Relaxed structures: MgVSiO5

One point defect at a time was put into MgVSiO5: Mg vacancy; V vacancy; Si-on-V antisite. The perfect cell has 32 atoms. Its lattice was held, and the atoms relaxed.

MgVSiO5 (Cc), spin-polarized, relaxed in r2SCAN:
{"group": "Cc", "cell": {"a": 6.036, "b": 8.45, "c": 7.021, "beta": 112.63}, "sites": [["Mg", "4a", 0.0084, 0.1709, 0.0669], ["O", "4a", 0.0049, 0.4149, 0.9757], ["O", "4a", 0.1421, 0.3016, 0.3659], ["O", "4a", 0.1615, 0.0582, 0.6326], ["O", "4a", 0.3126, 0.405, 0.7742], ["O", "4a", 0.3544, 0.1983, 0.0792], ["Si", "4a", 0.4956, 0.3094, 0.9739], ["V", "4a", 0.4974, 0.0184, 0.2479]]}

MgVSiO5 (Cc), spin-polarized, relaxed in PBEsol:
{"group": "Cc", "cell": {"a": 6.026, "b": 8.458, "c": 7.011, "beta": 112.78}, "sites": [["Mg", "4a", 0.0078, 0.1713, 0.0674], ["O", "4a", 0.006, 0.4169, 0.9769], ["O", "4a", 0.1434, 0.3023, 0.3652], ["O", "4a", 0.1619, 0.0576, 0.6332], ["O", "4a", 0.3106, 0.4031, 0.772], ["O", "4a", 0.3534, 0.1976, 0.0806], ["Si", "4a", 0.496, 0.3083, 0.9745], ["V", "4a", 0.4976, 0.0177, 0.2465]]}

A neutral Mg vacancy in MgVSiO5 (Cc), 32-atom cell, spin-polarized, relaxed in r2SCAN:
31
Lattice="-6.0355 0 0.0043 0.3207 -4.2252 6.4799 0.3207 4.2252 6.4799" pbc="T T T"
O -5.367 -0.523 0.843
V -3.664 0.071 1.612
O -1.829 0.746 1.779
O -4.253 0.71 3.042
Si -1.284 1.594 3.06
Mg -1.462 -1.431 3.676
O -5.432 -1.673 3.78
O -0.707 0.476 4.095
V -5.013 -0.101 4.857
O -3.246 -0.716 5.115
O -4.675 1.708 5.366
O -1.532 -2.539 5.554
Si -2.656 -1.606 6.345
O -5.61 -0.7 6.277
Si -5.657 2.641 6.273
O -2.636 3.553 6.3
Mg 0.197 -2.776 6.919
O -3.788 -2.527 7.036
O -0.67 1.677 7.072
O -1.88 -0.695 7.451
V -0.438 0.237 8.068
O -4.693 0.651 8.392
O 0.195 -1.672 8.859
O -2.839 2.589 8.952
O -1.009 0.755 9.523
Si -3.998 1.595 9.536
Mg -4.112 -1.461 9.987
O -2.086 -1.679 10.235
O -3.419 0.479 10.584
V -1.75 -0.171 11.353
O 0.027 -0.662 11.58

A neutral Mg vacancy in MgVSiO5 (Cc), 32-atom cell, spin-polarized, relaxed in PBEsol:
31
Lattice="-6.0255 0 0.0123 0.3116 -4.2291 6.4638 0.3116 4.2291 6.4638" pbc="T T T"
O -5.345 -0.52 0.848
V -3.666 0.069 1.61
O -1.855 0.735 1.78
O -4.261 0.71 3.035
Si -1.305 1.603 3.062
Mg -1.477 -1.429 3.664
O -5.445 -1.659 3.768
O -0.716 0.482 4.097
V -5.011 -0.1 4.846
O -3.244 -0.746 5.072
O -4.647 1.698 5.358
O -1.508 -2.553 5.551
Si -2.656 -1.621 6.325
O -5.596 -0.689 6.28
Si -5.646 2.63 6.259
O -2.617 3.571 6.299
Mg 0.186 -2.766 6.894
O -3.794 -2.543 7.026
O -0.665 1.678 7.073
O -1.892 -0.696 7.43
V -0.448 0.222 8.058
O -4.681 0.603 8.414
O 0.171 -1.681 8.82
O -2.858 2.605 8.902
O -1.032 0.754 9.516
Si -4.007 1.605 9.526
Mg -4.148 -1.42 9.969
O -2.122 -1.665 10.212
O -3.412 0.516 10.606
V -1.751 -0.162 11.321
O 0.03 -0.68 11.52

A neutral V vacancy in MgVSiO5 (Cc), 32-atom cell, spin-polarized, relaxed in r2SCAN:
31
Lattice="-6.0355 0 0.0043 0.3207 -4.2252 6.4799 0.3207 4.2252 6.4799" pbc="T T T"
O -5.471 -0.374 0.946
V -3.697 0.201 1.583
O -1.995 0.91 1.699
O -4.224 0.78 2.97
Si -1.341 1.577 3.088
Mg -1.396 -1.431 3.673
O -5.595 -1.944 3.827
O -0.957 0.406 4.051
O -3.353 -1.343 4.572
O -1.51 -2.604 5.587
O -4.371 1.877 5.753
Si -2.798 -1.656 6.096
O -2.495 3.557 6.245
Si -5.594 2.668 6.397
O 0.331 -0.691 6.701
Mg 0.123 -2.684 6.912
O -3.856 -2.618 6.885
Mg -2.746 1.476 6.86
O -2.34 -0.415 6.959
O -0.658 1.738 7.162
V 0.016 0.203 8.032
O -4.481 0.774 8.506
O -2.948 2.632 8.643
O 0.186 -1.709 8.957
O -0.958 0.72 9.586
Si -3.779 1.819 9.887
O -2.113 -1.638 10.238
Mg -4.186 -1.567 10.336
O -3.331 0.426 10.649
V -1.607 -0.147 11.248
O 0.107 -0.795 11.549

A neutral V vacancy in MgVSiO5 (Cc), 32-atom cell, spin-polarized, relaxed in PBEsol:
31
Lattice="-6.0255 0 0.0123 0.3116 -4.2291 6.4638 0.3116 4.2291 6.4638" pbc="T T T"
O -5.466 -0.375 0.958
V -3.696 0.197 1.585
O -1.998 0.906 1.683
O -4.222 0.79 2.974
Si -1.346 1.596 3.073
Mg -1.404 -1.416 3.636
O -5.624 -1.978 3.857
O -0.949 0.424 4.045
O -3.347 -1.314 4.578
O -1.516 -2.625 5.573
O -4.365 1.869 5.741
Si -2.793 -1.66 6.099
O -2.504 3.547 6.246
Si -5.596 2.661 6.39
O -5.683 -0.69 6.663
Mg 0.121 -2.69 6.863
O -3.866 -2.627 6.872
Mg -2.763 1.46 6.88
O -2.304 -0.432 6.983
O -0.676 1.731 7.152
V 0.016 0.188 7.995
O -4.472 0.77 8.472
O -2.958 2.642 8.639
O 0.176 -1.696 8.909
O -0.959 0.71 9.562
Si -3.816 1.843 9.889
O -2.135 -1.619 10.199
Mg -4.199 -1.562 10.312
O -3.328 0.443 10.638
V -1.627 -0.139 11.237
O 0.088 -0.803 11.509

A neutral Si-on-V antisite in MgVSiO5 (Cc), 32-atom cell, spin-polarized, relaxed in r2SCAN:
32
Lattice="-6.0355 0 0.0043 0.3207 -4.2252 6.4799 0.3207 4.2252 6.4799" pbc="T T T"
V -3.685 0.092 1.655
O -1.848 0.823 1.744
O -3.047 -1.629 2.517
Si -1.177 1.559 3.031
O -4.247 0.599 3.2
Mg -1.256 -1.583 3.54
O -2.267 2.437 3.874
O -5.257 -1.689 3.985
O -0.581 0.363 4.016
Si -5.066 -0.066 4.814
O -1.751 -2.408 5.428
O -3.445 -0.39 5.382
O -4.79 1.705 5.397
O 0.275 -0.658 6.261
O -2.726 3.486 6.301
Si -2.799 -1.543 6.369
Si 0.287 2.659 6.383
Mg 0.144 -2.757 6.513
Mg -2.907 1.293 6.739
O -3.875 -2.602 6.997
O -0.876 1.682 6.964
O -2.111 -0.605 7.494
O -5.009 3.515 7.553
V -0.308 0.088 7.969
O -4.519 0.933 8.165
O 0.306 -1.674 8.923
O -0.82 0.665 9.519
Si -3.936 1.609 9.53
Mg -3.976 -1.561 10.001
O -3.423 0.352 10.43
V -1.756 -0.125 11.345
O 0.077 -0.346 11.911

A neutral Si-on-V antisite in MgVSiO5 (Cc), 32-atom cell, spin-polarized, relaxed in PBEsol:
32
Lattice="-6.0255 0 0.0123 0.3116 -4.2291 6.4638 0.3116 4.2291 6.4638" pbc="T T T"
O -5.33 -0.705 1.093
V -3.68 0.087 1.645
O -1.855 0.833 1.722
O -3.039 -1.626 2.502
Si -1.182 1.567 3.019
O -4.243 0.591 3.202
Mg -1.262 -1.586 3.536
O -2.269 2.446 3.878
O -5.258 -1.693 3.989
O -0.591 0.362 4.004
Si -5.055 -0.063 4.8
O -1.748 -2.422 5.422
O -3.431 -0.389 5.375
O -4.774 1.707 5.39
O 0.268 -0.652 6.251
O -2.73 3.51 6.3
Si -2.8 -1.554 6.372
Si 0.278 2.653 6.374
Mg 0.122 -2.764 6.516
Mg -2.918 1.298 6.716
O -3.89 -2.61 6.998
O -0.895 1.673 6.95
O -2.114 -0.609 7.503
V -0.319 0.085 7.946
O -4.532 0.939 8.133
O 0.298 -1.67 8.883
O -0.829 0.656 9.505
Si -3.943 1.616 9.505
Mg -3.98 -1.559 9.971
O -3.425 0.351 10.405
V -1.763 -0.122 11.315
O 0.064 -0.35 11.875
